Relaxed structures: CoPd2Ni

In CoPd2Ni, one Ni atom in 9 was replaced by Fe, Pt or Au. All runs used one cell of 36 atoms, in which the atoms and the lattice relaxed.

CoPd2Ni (P-6m2), spin-polarized, relaxed in r2SCAN:
{"group": "P-6m2", "cell": {"a": 2.675, "c": 8.484}, "sites": [["Co", "1f", "2/3", "1/3", 0.5], ["Ni", "1e", "2/3", "1/3", 0], ["Pd", "2h", "1/3", "2/3", 0.2504]]}

Fe substituting for Ni in CoPd2Ni (P-6m2), 1 in 9, spin-polarized, relaxed in r2SCAN:
{"group": "P-6m2", "cell": {"a": 8.032, "c": 8.476}, "sites": [["Co", "1b", 0, 0, 0.5], ["Co", "1d", "1/3", "2/3", 0.5], ["Co", "1f", "2/3", "1/3", 0.5], ["Co", "6m", 0.0006, 0.3337, 0.5], ["Fe", "1a", 0, 0, 0], ["Ni", "1c", "1/3", "2/3", 0], ["Ni", "1e", "2/3", "1/3", 0], ["Ni", "6l", 0.0026, 0.3324, 0], ["Pd", "6n", 0.2224, 0.4448, 0.2509], ["Pd", "6n", 0.2236, 0.1118, 0.2506], ["Pd", "6n", 0.5555, 0.1109, 0.2496]]}

Fe substituting for Ni in CoPd2Ni (P-6m2), 1 in 9, spin-polarized, relaxed in PBEsol:
{"group": "P-6m2", "cell": {"a": 7.978, "c": 8.361}, "sites": [["Co", "1b", 0, 0, 0.5], ["Co", "1d", "1/3", "2/3", 0.5], ["Co", "1f", "2/3", "1/3", 0.5], ["Co", "6m", 0.0012, 0.3354, 0.5], ["Fe", "1a", 0, 0, 0], ["Ni", "1c", "1/3", "2/3", 0], ["Ni", "1e", "2/3", "1/3", 0], ["Ni", "6l", 0.0009, 0.3305, 0], ["Pd", "6n", 0.2224, 0.4448, 0.2515], ["Pd", "6n", 0.2234, 0.1117, 0.2527], ["Pd", "6n", 0.5555, 0.111, 0.2508]]}

Pt substituting for Ni in CoPd2Ni (P-6m2), 1 in 9, spin-polarized, relaxed in r2SCAN:
{"group": "P-6m2", "cell": {"a": 8.035, "c": 8.547}, "sites": [["Co", "1b", 0, 0, 0.5], ["Co", "1d", "1/3", "2/3", 0.5], ["Co", "1f", "2/3", "1/3", 0.5], ["Co", "6m", 0.0019, 0.3396, 0.5], ["Ni", "1c", "1/3", "2/3", 0], ["Ni", "1e", "2/3", "1/3", 0], ["Ni", "6l", 0.3389, 0.0048, 0], ["Pd", "6n", 0.2223, 0.4446, 0.2494], ["Pd", "6n", 0.2239, 0.112, 0.2593], ["Pd", "6n", 0.5557, 0.1114, 0.2503], ["Pt", "1a", 0, 0, 0]]}

Pt substituting for Ni in CoPd2Ni (P-6m2), 1 in 9, spin-polarized, relaxed in PBEsol:
{"group": "P-6m2", "cell": {"a": 7.983, "c": 8.414}, "sites": [["Co", "1b", 0, 0, 0.5], ["Co", "1d", "1/3", "2/3", 0.5], ["Co", "1f", "2/3", "1/3", 0.5], ["Co", "6m", 0.0027, 0.3392, 0.5], ["Ni", "1c", "1/3", "2/3", 0], ["Ni", "1e", "2/3", "1/3", 0], ["Ni", "6l", 0.3358, 0.0018, 0], ["Pd", "6n", 0.2224, 0.4447, 0.2512], ["Pd", "6n", 0.2244, 0.1122, 0.2595], ["Pd", "6n", 0.5557, 0.1114, 0.2516], ["Pt", "1a", 0, 0, 0]]}

Au substituting for Ni in CoPd2Ni (P-6m2), 1 in 9, spin-polarized, relaxed in r2SCAN:
{"group": "P-6m2", "cell": {"a": 8.048, "c": 8.562}, "sites": [["Au", "1a", 0, 0, 0], ["Co", "1b", 0, 0, 0.5], ["Co", "1d", "1/3", "2/3", 0.5], ["Co", "1f", "2/3", "1/3", 0.5], ["Co", "6m", 0.0042, 0.3417, 0.5], ["Ni", "1c", "1/3", "2/3", 0], ["Ni", "1e", "2/3", "1/3", 0], ["Ni", "6l", 0.3467, 0.0046, 0], ["Pd", "6n", 0.2221, 0.4443, 0.2488], ["Pd", "6n", 0.2248, 0.1124, 0.2609], ["Pd", "6n", 0.5559, 0.1119, 0.2515]]}

Au substituting for Ni in CoPd2Ni (P-6m2), 1 in 9, spin-polarized, relaxed in PBEsol:
{"group": "P-6m2", "cell": {"a": 7.993, "c": 8.428}, "sites": [["Au", "1a", 0, 0, 0], ["Co", "1b", 0, 0, 0.5], ["Co", "1d", "1/3", "2/3", 0.5], ["Co", "1f", "2/3", "1/3", 0.5], ["Co", "6m", 0.0053, 0.3411, 0.5], ["Ni", "1c", "1/3", "2/3", 0], ["Ni", "1e", "2/3", "1/3", 0], ["Ni", "6l", 0.3415, 0.0022, 0], ["Pd", "6n", 0.2223, 0.4445, 0.2501], ["Pd", "6n", 0.2257, 0.1128, 0.2612], ["Pd", "6n", 0.5558, 0.1116, 0.2528]]}
